Relaxed structures: H2V2O5

Films of H2V2O5 with (100) faces were cut to different thicknesses. Each has the bulk's composition, and bare surfaces. The in-plane lattice was held at the bulk's, and all atoms relaxed.

H2V2O5 (C2/m), spin-polarized, relaxed in r2SCAN:
{"group": "C2/m", "cell": {"a": 11.987, "b": 2.872, "c": 4.86, "beta": 94.87}, "sites": [["H", "4i", 0.149, 0.5, 0.4505], ["O", "2a", 0, 0, 0], ["O", "4i", 0.1207, 0.5, 0.6389], ["O", "4i", 0.1922, 0.5, 0.1502], ["V", "4i", 0.1388, 0, 0.9055]]}

H2V2O5 (C2/m), spin-polarized, relaxed in PBEsol:
{"group": "C2/m", "cell": {"a": 11.964, "b": 2.835, "c": 4.83, "beta": 93.22}, "sites": [["H", "4i", 0.1523, 0.5, 0.4299], ["O", "2a", 0, 0, 0], ["O", "4i", 0.1261, 0.5, 0.6339], ["O", "4i", 0.1899, 0.5, 0.151], ["V", "4i", 0.139, 0, 0.9001]]}

H2V2O5 (C2/m), spin-polarized, relaxed in r2SCAN+D3(BJ):
{"group": "C2/m", "cell": {"a": 11.958, "b": 2.86, "c": 4.799, "beta": 96.09}, "sites": [["H", "4i", 0.1485, 0.5, 0.4452], ["O", "2a", 0, 0, 0], ["O", "4i", 0.1179, 0.5, 0.633], ["O", "4i", 0.1935, 0.5, 0.1528], ["V", "4i", 0.1379, 0, 0.903]]}

The (100) surface of H2V2O5 (C2/m), 6.0 Å film, spin-polarized, relaxed in r2SCAN:
9
Lattice="2.8715 0 0 0 4.8629 0 0 0 17.535" pbc="T T F"
O 0 4.264 6.389
H 0 3.265 6.47
O 0 1.7 6.71
V 1.436 0.573 7.034
O 1.436 0.317 8.768
V 1.436 0.061 10.501
O 0 3.797 10.826
O 0 1.233 11.146
H 0 2.232 11.065

The (100) surface of H2V2O5 (C2/m), 6.0 Å film, spin-polarized, relaxed in PBEsol:
9
Lattice="2.8349 0 0 0 4.8309 0 0 0 17.535" pbc="T T F"
H 0 3.119 6.546
O 0 4.159 6.458
O 0 1.68 6.715
V 1.417 0.52 7.038
O 1.417 0.315 8.768
V 1.417 0.11 10.497
O 0 3.781 10.82
H 0 2.342 10.989
O 0 1.302 11.077

The (100) surface of H2V2O5 (C2/m), 6.0 Å film, spin-polarized, relaxed in r2SCAN+D3(BJ):
9
Lattice="2.8599 0 0 0 4.798 0 0 0 17.535" pbc="T T F"
O 0 4.309 6.355
H 0 3.309 6.461
O 0 1.794 6.763
V 1.43 0.651 7.05
O 1.43 0.313 8.768
V 1.43 4.773 10.485
O 0 3.63 10.772
H 0 2.115 11.074
O 0 1.115 11.18

The (100) surface of H2V2O5 (C2/m), 11.9 Å film, spin-polarized, relaxed in r2SCAN:
18
Lattice="2.8715 0 0 0 4.8629 0 0 0 23.5093" pbc="T T F"
O 0 3.874 6.51
H 0 2.869 6.592
O 0 1.346 6.689
V 1.436 0.226 7.063
O 1.436 0.124 8.724
O 0 2.095 10.11
V 1.436 0.841 10.478
H 0 3.026 10.466
O 0 4.54 11.086
O 1.436 1.275 12.423
V 0 0.11 13.031
H 1.436 2.788 13.043
O 1.436 3.719 13.399
O 0 0.827 14.785
V 0 0.725 16.446
O 1.436 4.469 16.82
H 1.436 2.946 16.917
O 1.436 1.94 17

The (100) surface of H2V2O5 (C2/m), 11.9 Å film, spin-polarized, relaxed in PBEsol:
18
Lattice="2.8349 0 0 0 4.8309 0 0 0 23.5093" pbc="T T F"
O 0 3.979 6.528
O 0 1.51 6.625
H 0 2.926 6.573
V 1.417 0.365 7.032
O 1.417 0.334 8.722
O 0 2.158 10.254
V 1.417 0.891 10.466
H 0 3.154 10.571
O 0 4.525 11.047
O 1.417 1.251 12.462
H 1.417 2.623 12.939
V 0 0.055 13.043
O 1.417 3.618 13.255
O 0 0.612 14.787
V 0 0.58 16.477
H 1.417 2.85 16.937
O 1.417 4.266 16.884
O 1.417 1.797 16.981

The (100) surface of H2V2O5 (C2/m), 11.9 Å film, spin-polarized, relaxed in r2SCAN+D3(BJ):
18
Lattice="2.8599 0 0 0 4.798 0 0 0 23.5093" pbc="T T F"
O 0 3.745 6.518
H 0 2.73 6.607
O 0 1.274 6.717
V 1.43 0.143 7.085
O 1.43 0.03 8.746
O 0 2.046 10.07
V 1.43 0.802 10.471
H 0 2.969 10.45
O 0 4.447 11.11
O 1.43 1.29 12.399
V 0 0.137 13.039
H 1.43 2.768 13.059
O 1.43 3.691 13.439
O 0 0.909 14.763
V 0 0.796 16.424
O 1.43 4.463 16.793
H 1.43 3.007 16.903
O 1.43 1.992 16.992

The (100) surface of H2V2O5 (C2/m), 17.9 Å film, spin-polarized, relaxed in r2SCAN:
27
Lattice="2.8715 0 0 0 4.8629 0 0 0 29.4836" pbc="T T F"
O 0 3.872 6.502
H 0 2.866 6.578
O 0 1.339 6.698
V 1.436 0.215 7.066
O 1.436 0.09 8.734
O 0 1.982 10.154
V 1.436 0.726 10.503
H 0 2.926 10.485
O 0 4.431 11.066
O 1.436 1.157 12.435
H 1.436 2.655 12.974
V 0 0.001 13.098
O 1.436 3.594 13.324
O 0 0.634 14.742
O 1.436 2.538 16.16
V 0 1.268 16.386
H 1.436 3.477 16.51
O 1.436 0.111 17.049
O 0 1.701 18.418
V 1.436 0.543 18.981
H 0 3.205 18.999
O 0 4.149 19.329
O 1.436 1.178 20.749
V 1.436 1.053 22.418
O 0 4.793 22.786
H 0 3.265 22.905
O 0 2.259 22.981

The (100) surface of H2V2O5 (C2/m), 17.9 Å film, spin-polarized, relaxed in PBEsol:
27
Lattice="2.8349 0 0 0 4.8309 0 0 0 29.4836" pbc="T T F"
O 0 1.413 6.618
H 0 2.825 6.587
O 0 3.88 6.555
V 1.417 0.272 7.041
O 1.417 0.266 8.729
O 0 2.091 10.264
V 1.417 0.819 10.479
H 0 3.088 10.578
O 0 4.464 11.047
O 1.417 1.196 12.463
H 1.417 2.58 12.939
V 0 0.016 13.096
O 1.417 3.572 13.266
O 0 0.63 14.742
O 1.417 2.519 16.218
V 0 1.245 16.388
H 1.417 3.512 16.545
O 1.417 0.064 17.02
O 0 1.627 18.436
H 0 3.003 18.905
V 1.417 0.441 19.004
O 0 4 19.22
O 1.417 0.995 20.754
V 1.417 0.988 22.443
O 0 2.211 22.928
H 0 3.266 22.897
O 0 4.678 22.865

The (100) surface of H2V2O5 (C2/m), 17.9 Å film, spin-polarized, relaxed in r2SCAN+D3(BJ):
27
Lattice="2.8599 0 0 0 4.798 0 0 0 29.4836" pbc="T T F"
O 0 3.663 6.522
H 0 2.647 6.606
O 0 1.189 6.728
V 1.43 0.056 7.094
O 1.43 4.725 8.761
O 0 1.872 10.124
V 1.43 0.623 10.505
H 0 2.808 10.482
O 0 4.273 11.1
O 1.43 1.105 12.425
H 1.43 2.563 12.981
V 0 4.756 13.113
O 1.43 3.493 13.362
O 0 0.626 14.742
O 1.43 2.557 16.122
V 0 1.294 16.37
H 1.43 3.487 16.502
O 1.43 0.147 17.059
O 0 1.777 18.384
V 1.43 0.629 18.979
H 0 3.242 19.001
O 0 4.178 19.36
O 1.43 1.325 20.723
V 1.43 1.196 22.389
O 0 0.062 22.756
H 0 3.402 22.877
O 0 2.386 22.962
